Relaxed structures: Pt4Cu3Al3

Films of Pt4Cu3Al3 with (11-20) faces were cut to different thicknesses. Each has the bulk's composition, and bare surfaces. The in-plane lattice was held at the bulk's, and all atoms relaxed.

Pt4Cu3Al3 (P3m1), relaxed in PBEsol:
{"group": "P3m1", "cell": {"a": 4.153, "c": 10.218}, "sites": [["Al", "1a", 0, 0, 0.1772], ["Al", "1a", 0, 0, 0.6721], ["Al", "1c", "2/3", "1/3", 0.8287], ["Cu", "1b", "1/3", "2/3", 0.0041], ["Cu", "1b", "1/3", "2/3", 0.4873], ["Cu", "1c", "2/3", "1/3", 0.3289], ["Pt", "1a", 0, 0, 0.4173], ["Pt", "1a", 0, 0, 0.9142], ["Pt", "1c", "2/3", "1/3", 0.0851], ["Pt", "1c", "2/3", "1/3", 0.5851]]}

The (11-20) surface of Pt4Cu3Al3 (P3m1), 4.2 Å film, relaxed in r2SCAN:
20
Lattice="10.251 0 0 0 7.215 0 0 0 15.0763" pbc="T T F"
Cu 0.281 3.528 6.343
Cu 5.279 3.526 6.384
Al 3.3 6.042 6.482
Pt 5.833 6.032 6.497
Pt 0.897 6.054 6.514
Al 1.757 1.207 6.574
Pt 4.19 1.129 6.713
Cu 6.871 1.124 6.702
Pt 9.459 1.165 6.729
Al 8.262 6.269 6.876
Al 8.262 2.662 8.2
Pt 9.459 4.772 8.347
Pt 4.19 4.737 8.364
Cu 6.871 4.731 8.374
Al 1.757 4.814 8.502
Pt 0.897 2.446 8.562
Al 3.3 2.435 8.594
Pt 5.833 2.424 8.579
Cu 0.281 7.135 8.733
Cu 5.279 7.134 8.692

The (11-20) surface of Pt4Cu3Al3 (P3m1), 4.2 Å film, relaxed in PBEsol:
20
Lattice="10.2177 0 0 0 7.1923 0 0 0 15.0763" pbc="T T F"
Cu 0.281 3.526 6.349
Cu 5.273 3.51 6.385
Pt 0.867 6.04 6.516
Al 3.28 6.014 6.469
Pt 5.804 6.015 6.499
Al 1.756 1.214 6.567
Pt 4.193 1.121 6.72
Cu 6.852 1.121 6.707
Pt 9.435 1.163 6.723
Al 8.238 6.238 6.857
Al 8.238 2.642 8.219
Pt 4.193 4.717 8.357
Cu 6.852 4.717 8.369
Pt 9.435 4.759 8.354
Al 1.756 4.81 8.51
Pt 0.867 2.444 8.561
Al 3.28 2.418 8.607
Pt 5.804 2.419 8.577
Cu 0.281 7.122 8.727
Cu 5.273 7.106 8.692

The (11-20) surface of Pt4Cu3Al3 (P3m1), 6.2 Å film, relaxed in r2SCAN:
30
Lattice="10.251 0 0 0 7.215 0 0 0 17.1526" pbc="T T F"
Cu 0.068 3.616 6.45
Cu 5.16 3.574 6.494
Pt 5.914 5.983 6.459
Cu 6.89 1.109 6.632
Al 1.751 1.183 6.585
Pt 4.213 1.152 6.594
Pt 9.406 1.227 6.554
Pt 0.899 6.032 6.553
Al 3.344 6.031 6.584
Al 8.387 6.154 6.75
Cu 10.238 0.007 8.576
Pt 0.942 2.446 8.576
Al 3.401 2.42 8.576
Pt 6.015 2.428 8.576
Al 8.458 2.394 8.576
Al 1.737 4.818 8.576
Pt 4.211 4.81 8.576
Cu 6.85 4.836 8.576
Pt 9.365 4.755 8.576
Cu 5.359 7.189 8.576
Al 8.387 6.154 10.403
Cu 6.89 1.109 10.521
Al 1.751 1.183 10.568
Pt 4.213 1.152 10.559
Pt 9.406 1.227 10.599
Pt 0.899 6.032 10.6
Al 3.344 6.031 10.569
Cu 0.068 3.616 10.702
Cu 5.16 3.574 10.658
Pt 5.914 5.983 10.694

The (11-20) surface of Pt4Cu3Al3 (P3m1), 6.2 Å film, relaxed in PBEsol:
30
Lattice="10.2177 0 0 0 7.1923 0 0 0 17.1526" pbc="T T F"
Cu 0.118 3.6 6.448
Cu 5.091 3.565 6.489
Pt 5.875 5.959 6.465
Pt 4.226 1.133 6.606
Al 1.761 1.191 6.568
Pt 9.392 1.232 6.559
Pt 0.87 6.023 6.552
Al 3.32 5.994 6.562
Cu 6.878 1.097 6.664
Al 8.35 6.143 6.773
Cu 10.197 0.006 8.576
Pt 0.931 2.431 8.576
Al 3.387 2.414 8.576
Pt 5.967 2.442 8.576
Al 8.414 2.382 8.576
Pt 9.349 4.724 8.576
Al 1.73 4.81 8.576
Pt 4.207 4.807 8.576
Cu 6.835 4.826 8.576
Cu 5.377 7.169 8.576
Al 8.35 6.143 10.38
Pt 4.226 1.133 10.547
Cu 6.878 1.097 10.488
Al 1.761 1.191 10.584
Pt 9.392 1.232 10.594
Pt 0.87 6.023 10.6
Al 3.32 5.994 10.591
Cu 0.118 3.6 10.704
Cu 5.091 3.565 10.664
Pt 5.875 5.959 10.687

The (11-20) surface of Pt4Cu3Al3 (P3m1), 8.3 Å film, relaxed in r2SCAN:
40
Lattice="10.251 0 0 0 7.215 0 0 0 19.2289" pbc="T T F"
Cu 0.285 3.559 6.396
Cu 5.044 3.634 6.408
Pt 5.882 6.031 6.483
Cu 6.911 1.121 6.577
Al 1.764 1.183 6.556
Pt 4.215 1.161 6.606
Pt 9.418 1.243 6.598
Pt 0.88 6.038 6.572
Al 3.32 6.031 6.586
Al 8.34 6.212 6.792
Pt 6.004 2.466 8.445
Pt 9.364 4.696 8.455
Cu 5.335 0.006 8.631
Pt 0.926 2.391 8.581
Al 3.397 2.397 8.62
Al 1.739 4.795 8.591
Pt 4.22 4.801 8.555
Cu 6.847 4.884 8.614
Cu 10.172 7.181 8.628
Al 8.448 2.319 8.681
Al 8.448 5.927 10.548
Al 1.739 1.188 10.638
Cu 6.847 1.276 10.615
Cu 5.335 3.614 10.598
Cu 10.172 3.573 10.601
Pt 0.926 5.999 10.648
Al 3.397 6.005 10.609
Pt 4.22 1.194 10.674
Pt 9.364 1.089 10.774
Pt 6.004 6.074 10.783
Al 8.34 2.604 12.437
Al 3.32 2.423 12.643
Pt 4.215 4.768 12.623
Pt 9.418 4.85 12.631
Pt 0.88 2.43 12.657
Pt 5.882 2.424 12.746
Cu 6.911 4.729 12.652
Al 1.764 4.791 12.673
Cu 5.044 0.026 12.821
Cu 0.285 7.167 12.833

The (11-20) surface of Pt4Cu3Al3 (P3m1), 8.3 Å film, relaxed in PBEsol:
40
Lattice="10.2177 0 0 0 7.1923 0 0 0 19.2289" pbc="T T F"
Cu 0.331 3.55 6.395
Cu 4.878 3.622 6.388
Al 1.781 1.19 6.544
Pt 5.843 5.98 6.523
Pt 4.234 1.129 6.618
Cu 6.904 1.081 6.611
Pt 9.412 1.244 6.609
Pt 0.853 6.029 6.572
Al 3.295 5.98 6.551
Al 8.307 6.192 6.815
Pt 5.968 2.501 8.403
Pt 9.35 4.667 8.451
Cu 5.36 0.029 8.649
Pt 0.918 2.38 8.58
Al 3.391 2.401 8.615
Al 1.739 4.786 8.594
Pt 4.223 4.81 8.564
Cu 10.14 7.152 8.634
Al 8.413 2.305 8.687
Cu 6.838 4.896 8.671
Al 8.413 5.901 10.542
Al 1.739 1.19 10.635
Cu 6.838 1.3 10.558
Cu 5.36 3.625 10.58
Cu 10.14 3.556 10.595
Pt 0.918 5.976 10.649
Al 3.391 5.997 10.614
Pt 4.223 1.214 10.665
Pt 9.35 1.071 10.778
Pt 5.968 6.097 10.826
Al 8.307 2.596 12.414
Pt 4.234 4.725 12.611
Cu 6.904 4.677 12.618
Pt 9.412 4.84 12.62
Pt 0.853 2.433 12.657
Al 3.295 2.384 12.678
Pt 5.843 2.384 12.706
Al 1.781 4.786 12.685
Cu 4.878 0.026 12.841
Cu 0.331 7.146 12.834
